Computed properties of TaRu2 (I41/amd)

The starting structure is a calculated one from the Alexandria database (agm003209713).

Structure relaxed by r2SCAN in our DFT code. Also run on that structure: the hybrid HSE06 (our DFT code). Relaxed separately: PBEsol (our DFT code) and the machine-learned potential PET-OMat-S.

Computing times, on virtual CPUs of a shared AMD EPYC server
Method | k-points | One run
r2SCAN (our DFT code) | 8×8×8 | 1.7 min on 1 CPU
r2SCAN (VASP) | 8×8×8 | not given
PBEsol (our DFT code) | 8×8×8 | 74 s on 1 CPU
r2SCAN+SOC (our DFT code) | 8×8×8 | 2 min on 4 CPUs
HSE06 (our DFT code) | 8×8×8 | 91 s on 16 CPUs
PET-OMat-S | n/a | under 1 s on 1 CPU
One run is the wall time to compute the 12-atom cell from scratch, at fixed geometry with those k-points, plus any analysis of its bands, orbitals and charges, which differs between methods.

HSE06 tends to make a metal's bands too wide and its moments too large, so a GGA is often nearer to measurement. The density of states is a broadened average over interpolated bands, and can be 20% or more from the value at the Fermi level itself.

Property | r2SCAN | HSE06 | PBEsol | PET-OMat-S
Formation energy (eV/atom) | −0.264 | n/a | −0.231 | −0.236
Volume per atom (Å³) | 14.95 | n/a | 14.74 | 15.25
Bulk modulus (GPa) | n/a | n/a | 288 | 251
Density of states within 0.4 eV of E_F (states/eV per atom) | 0.89 | 0.72 | 0.92 | n/a
Shear modulus (GPa) | n/a | n/a | 114 | 85
Debye temperature from elasticity (K) | n/a | n/a | 383 | 333
Highest phonon at Γ (cm⁻¹) | n/a | n/a | 236 | 219

It has no band gap in r2SCAN, and the states at the Fermi level are mainly Ru d. It has none in HSE06 either.

At 0 K, PBEsol finds no imaginary vibration at the zone centre.

Tetragonal, I41/amd (No. 141, origin choice 1), with a = 3.851 Å, c = 24.195 Å
Ru 8e (0, 0, 0.2494), 8e (0, 0, 0.4181)
Ta 8e (0, 0, 0.0768)